Relaxed structures: InAl2BP4

One point defect at a time was put into InAl2BP4: Al-on-B antisite; P vacancy (site 3 of 4). The perfect cell has 32 atoms. Its lattice was held, and the atoms relaxed.

A neutral Al-on-B antisite in InAl2BP4 (Cm), 32-atom cell, relaxed in r2SCAN (VASP):
32
Lattice="0 7.534 0 3.1001 -3.767 -5.7703 -11.0218 -3.767 -5.9813" pbc="T T T"
Al -8.438 -5.65 -10.767
Al -8.358 -1.883 -10.718
P -6.437 -5.65 -9.62
P -6.374 -1.883 -9.509
Al -6.18 -3.817 -8.284
Al -6.18 0.05 -8.284
B -9.944 -3.74 -7.947
B -9.944 -0.027 -7.947
Al -2.931 -1.883 -7.817
B -2.944 1.883 -7.809
P -4.027 -3.949 -7.243
P -4.027 0.182 -7.243
P -8.159 -3.757 -7.045
P -8.159 -0.01 -7.045
P -1.107 1.883 -6.939
P -0.825 -1.883 -6.805
In -7.725 -1.883 -5.486
In -7.811 1.883 -5.524
In -0.658 0.056 -5.326
In -0.658 3.711 -5.326
Al -4.437 0.004 -4.883
Al -4.437 3.763 -4.883
P -5.644 1.883 -4.329
P -5.649 -1.883 -4.083
P 1.431 0.02 -3.963
P 1.431 3.747 -3.963
P -2.46 -0.002 -3.679
P -2.46 3.769 -3.679
Al -2.097 1.883 -2.422
Al -2.194 5.65 -2.393
P 0.058 1.883 -1.416
P 0.015 5.65 -1.39

A neutral Al-on-B antisite in InAl2BP4 (Cm), 32-atom cell, relaxed in PBEsol (VASP):
32
Lattice="0 7.4916 0 3.0953 -3.7458 -5.7507 -11.0041 -3.7458 -5.9607" pbc="T T T"
Al -8.338 -1.873 -10.677
P -6.433 -5.619 -9.609
P -6.353 -1.873 -9.468
Al -6.167 -3.807 -8.248
Al -6.167 0.061 -8.248
B -9.942 -3.726 -7.912
B -9.942 -0.02 -7.912
Al -2.931 -1.873 -7.79
B -2.945 1.873 -7.781
P -4.012 -3.941 -7.221
P -4.012 0.195 -7.221
P -8.156 -3.735 -7.03
P -8.156 -0.01 -7.03
P -1.114 1.873 -6.93
P -0.819 -1.873 -6.784
In -7.703 -1.873 -5.471
In -7.801 1.873 -5.508
In -0.654 0.063 -5.309
In -0.654 3.683 -5.309
Al -4.431 -0.001 -4.869
Al -4.431 3.747 -4.869
Al 2.559 -1.873 -4.782
P -5.642 1.873 -4.32
P -5.648 -1.873 -4.053
P 1.42 0.024 -3.935
P 1.42 3.722 -3.935
P -2.454 -0.005 -3.669
P -2.454 3.751 -3.669
Al -2.078 1.873 -2.412
Al -2.177 5.619 -2.37
P 0.074 1.873 -1.415
P 0.037 5.619 -1.387

A neutral P vacancy (site 3 of 4) in InAl2BP4 (Cm), 32-atom cell, spin-polarized, relaxed in r2SCAN (VASP) (doubtful: the result may have an error that comes from the set-up or the analysis):
31
Lattice="0 7.534 0 3.1001 -3.767 -5.7703 -11.0218 -3.767 -5.9813" pbc="T T T"
Al -8.267 -1.883 -10.779
Al -8.4 -5.65 -10.739
P -6.118 -1.883 -9.814
P -6.427 -5.65 -9.51
Al -6.15 -3.667 -8.364
Al -6.15 -0.1 -8.364
B -9.912 -3.8 -7.957
B -9.912 0.033 -7.957
B -2.866 1.883 -7.852
P -3.958 -3.695 -7.298
B -3.024 -1.883 -7.269
P -3.958 -0.072 -7.298
P -8.088 -3.8 -7.045
P -8.088 0.033 -7.045
P -1.088 1.883 -6.93
P -1.149 -1.883 -6.784
In -7.848 -1.883 -5.505
In -7.085 1.883 -5.492
In -0.72 0.055 -5.284
In -0.72 3.712 -5.284
Al -4.595 0.018 -4.983
Al -4.595 3.749 -4.983
P -5.737 -1.883 -4.096
P 1.449 0.033 -3.984
P 1.449 3.734 -3.984
P -2.622 0.058 -3.7
P -2.622 3.709 -3.7
Al -2.245 5.65 -2.473
Al -2.254 1.883 -2.344
P 0.015 5.65 -1.469
P 0.019 1.883 -1.404

A neutral P vacancy (site 3 of 4) in InAl2BP4 (Cm), 32-atom cell, spin-polarized, relaxed in PBEsol (VASP) (doubtful: the result may have an error that comes from the set-up or the analysis):
31
Lattice="0 7.4916 0 3.0953 -3.7458 -5.7507 -11.0041 -3.7458 -5.9607" pbc="T T T"
Al -8.389 -5.619 -10.703
Al -8.245 -1.873 -10.743
P -6.073 -1.873 -9.822
P -6.431 -5.619 -9.445
Al -6.135 -3.622 -8.326
Al -6.135 -0.124 -8.326
B -9.906 -3.771 -7.923
B -9.906 0.025 -7.923
B -2.88 1.873 -7.813
P -3.933 -3.681 -7.284
P -3.933 -0.065 -7.284
B -3.01 -1.873 -7.244
P -8.085 -3.768 -7.02
P -8.085 0.022 -7.02
P -1.091 1.873 -6.924
P -1.147 -1.873 -6.758
In -7.847 -1.873 -5.455
In -7.04 1.873 -5.507
In -0.718 0.068 -5.262
In -0.718 3.678 -5.262
Al -4.622 0.044 -4.971
Al -4.622 3.702 -4.971
P -5.736 -1.873 -4.065
P 1.442 0.038 -3.958
P 1.442 3.708 -3.958
P -2.632 0.066 -3.699
P -2.632 3.68 -3.699
Al -2.231 5.619 -2.476
Al -2.229 1.873 -2.324
P 0.028 5.619 -1.471
P 0.049 1.873 -1.405
